Crystal record: GeVAsO6 (P312)

GeVAsO6 was modelled from PbVAsO6 (P312) by replacing Pb by Ge.

How was it computed?
The geometry is from r2SCAN (our DFT code, 500 eV cutoff) under symmetry constraints. Values from the hybrid HSE06 (our DFT code), the machine-learned potential PET-OMat-S and r2SCAN+rVV10 (our DFT code) follow a separate relaxation.

Computing times, on virtual CPUs of a shared AMD EPYC server
Method | k-points | One run
r2SCAN (our DFT code) | 7×7×6 | 60 s on 1 CPU
r2SCAN (VASP) | 7×7×6 | not given
r2SCAN+rVV10 (our DFT code) | 7×7×6 | 31 s on 1 CPU
TASK (VASP) | 7×7×6 | not given
HSE06 (our DFT code) | 7×7×6 | 96 s on 4 CPUs
PET-OMat-S | n/a | under 1 s on 1 CPU
PBEsol+DMFT (w2dynamics) | 10×10×10 | not given
One run is the wall time to compute the 9-atom cell from scratch, at fixed geometry with those k-points, plus any analysis of its bands, orbitals and charges, which differs between methods. DMFT's k-points and times are for primitive cells, which can have fewer atoms, and one run covers its bands and all the iterations of its loop.

What does the calculation predict?
Property | r2SCAN | HSE06 | PET-OMat-S | r2SCAN+rVV10
Band gap (eV) | 0.00 | 0.88 | n/a | 0.00
Formation energy (eV/atom) | −1.617 | −1.494 | n/a | −1.678
Volume per atom (Å³) | 11.04 | 11.27 | 11.73 | 10.77
Harmonic-mean hole mass (m_e) | n/a | 0.55 | n/a | n/a
Highest TO phonon at Γ (cm⁻¹) | 704 | 745 | 726 | n/a

It has no band gap in r2SCAN. Dynamical mean-field theory (PBEsol+DMFT in w2dynamics; U = 5.8 eV and J = 0.64 eV on V d; a static U of 2 eV on As p and 8 eV on O p) describes the paramagnet at 600 K. Such results depend on U and J, and some true Mott insulators stay metals. The paramagnet is a Fermi liquid. It has a mass enhancement of 1.3 and no large unscreened d moment.

What is known of its stability?
At 0 K, r2SCAN finds it unstable, with imaginary vibration at the zone centre (down to 195i cm⁻¹).

Where are the atoms?
data_GeVAsO6
_symmetry_space_group_name_H-M 'P312'
_symmetry_Int_Tables_number 149
_cell_length_a 4.919
_cell_length_b 4.919
_cell_length_c 4.739
_cell_angle_alpha 90
_cell_angle_beta 90
_cell_angle_gamma 120
loop_
_atom_site_label
_atom_site_fract_x
_atom_site_fract_y
_atom_site_fract_z
O1 0.6277 0.0066 0.2833
V1 0.3333 0.6667 0.5
As1 0.6667 0.3333 0.5
Ge1 0 0 0

V has 6 O at 1.88 Å; Ge has 6 O at 2.28 Å; As has 6 O at 1.84 Å.